Relaxed structures: Ga3Al3P4As2

A uniaxial stress strained Ga3Al3P4As2 along [010]. Positive strain is tensile. Indices refer to the conventional cell of the ordered crystal (Pmm2). On the tetragonal axes of the simpler crystal in which P and As aren't told apart, [010] is of the type <100>. The atoms and the rest of the lattice relaxed, so that the only stress is the imposed one.

Ga3Al3P4As2 (Pmm2), -1% uniaxial strain along [010], relaxed in PBE (VASP):
{"group": "Pmm2", "cell": {"a": 3.912, "b": 3.952, "c": 16.79}, "sites": [["Al", "1d", 0.5, 0.5, 0.1648], ["Al", "1d", 0.5, 0.5, 0.5022], ["Al", "1d", 0.5, 0.5, 0.8399], ["As", "1b", 0, 0.5, 0.4146], ["As", "1b", 0, 0.5, 0.7523], ["Ga", "1a", 0, 0, 0.0025], ["Ga", "1a", 0, 0, 0.3272], ["Ga", "1a", 0, 0, 0.6649], ["P", "1b", 0, 0.5, 0.0837], ["P", "1c", 0.5, 0, 0.2451], ["P", "1c", 0.5, 0, 0.5826], ["P", "1c", 0.5, 0, 0.9202]]}

Ga3Al3P4As2 (Pmm2), +1% uniaxial strain along [010], relaxed in PBE (VASP):
{"group": "Pmm2", "cell": {"a": 3.95, "b": 3.991, "c": 16.642}, "sites": [["Al", "1d", 0.5, 0.5, 0.1605], ["Al", "1d", 0.5, 0.5, 0.4983], ["Al", "1d", 0.5, 0.5, 0.8357], ["As", "1c", 0.5, 0, 0.2471], ["As", "1c", 0.5, 0, 0.5849], ["Ga", "1a", 0, 0, 0.3356], ["Ga", "1a", 0, 0, 0.6733], ["Ga", "1a", 0, 0, 0.9978], ["P", "1b", 0, 0.5, 0.0793], ["P", "1b", 0, 0.5, 0.4171], ["P", "1b", 0, 0.5, 0.7547], ["P", "1c", 0.5, 0, 0.9157]]}

Ga3Al3P4As2 (Pmm2), +2% uniaxial strain along [010], relaxed in PBE (VASP):
{"group": "Pmm2", "cell": {"a": 3.95, "b": 4.031, "c": 16.567}, "sites": [["Al", "1d", 0.5, 0.5, 0.1607], ["Al", "1d", 0.5, 0.5, 0.4985], ["Al", "1d", 0.5, 0.5, 0.8359], ["As", "1c", 0.5, 0, 0.2468], ["As", "1c", 0.5, 0, 0.5846], ["Ga", "1a", 0, 0, 0.3358], ["Ga", "1a", 0, 0, 0.6736], ["Ga", "1a", 0, 0, 0.998], ["P", "1b", 0, 0.5, 0.0792], ["P", "1b", 0, 0.5, 0.4169], ["P", "1b", 0, 0.5, 0.7545], ["P", "1c", 0.5, 0, 0.9155]]}

Ga3Al3P4As2 (Pmm2), +2% uniaxial strain along [010], other dimensions held, relaxed in PBE (VASP):
{"group": "Pmm2", "cell": {"a": 3.951, "b": 4.031, "c": 16.721}, "sites": [["Al", "1d", 0.5, 0.5, 0.1607], ["Al", "1d", 0.5, 0.5, 0.4985], ["Al", "1d", 0.5, 0.5, 0.8359], ["As", "1c", 0.5, 0, 0.2469], ["As", "1c", 0.5, 0, 0.5847], ["Ga", "1a", 0, 0, 0.3357], ["Ga", "1a", 0, 0, 0.6735], ["Ga", "1a", 0, 0, 0.998], ["P", "1b", 0, 0.5, 0.0792], ["P", "1b", 0, 0.5, 0.4169], ["P", "1b", 0, 0.5, 0.7545], ["P", "1c", 0.5, 0, 0.9155]]}
